Relaxed structures: TaW6

Biaxial strain was applied to TaW6 in the (010) plane. Positive strain is tensile. Indices refer to the conventional cell of the ordered crystal (Fmmm). On the cubic axes of the simpler crystal in which Ta and W aren't told apart, (010) is of the type {110}. The atoms and the rest of the lattice relaxed, so that the only stress is the imposed one.

TaW6 (Fmmm), -2% biaxial strain in the (010) plane, relaxed in PBE (Quantum ESPRESSO):
{"group": "Fmmm", "cell": {"a": 3.132, "b": 4.609, "c": 31.002}, "sites": [["Ta", "4a", 0, 0, 0], ["W", "8i", 0, 0, 0.1436], ["W", "8i", 0, 0, 0.2855], ["W", "8i", 0, 0, 0.4269]]}

TaW6 (Fmmm), -1% biaxial strain in the (010) plane, relaxed in PBE (Quantum ESPRESSO):
{"group": "Fmmm", "cell": {"a": 3.164, "b": 4.57, "c": 31.318}, "sites": [["Ta", "4a", 0, 0, 0], ["W", "8i", 0, 0, 0.1437], ["W", "8i", 0, 0, 0.2855], ["W", "8i", 0, 0, 0.4268]]}

TaW6 (Fmmm), +1% biaxial strain in the (010) plane, relaxed in PBE (Quantum ESPRESSO):
{"group": "Fmmm", "cell": {"a": 3.228, "b": 4.491, "c": 31.951}, "sites": [["Ta", "4a", 0, 0, 0], ["W", "8i", 0, 0, 0.1438], ["W", "8i", 0, 0, 0.2854], ["W", "8i", 0, 0, 0.4265]]}

TaW6 (Fmmm), +2% biaxial strain in the (010) plane, relaxed in PBE (Quantum ESPRESSO):
{"group": "Fmmm", "cell": {"a": 3.259, "b": 4.453, "c": 32.267}, "sites": [["Ta", "4a", 0, 0, 0], ["W", "8i", 0, 0, 0.1439], ["W", "8i", 0, 0, 0.2854], ["W", "8i", 0, 0, 0.4265]]}

TaW6 (Fmmm), +2% biaxial strain in the (010) plane, other dimensions held, relaxed in PBE (Quantum ESPRESSO):
{"group": "Fmmm", "cell": {"a": 3.259, "b": 4.531, "c": 32.267}, "sites": [["Ta", "4a", 0, 0, 0], ["W", "8i", 0, 0, 0.144], ["W", "8i", 0, 0, 0.2854], ["W", "8i", 0, 0, 0.4264]]}
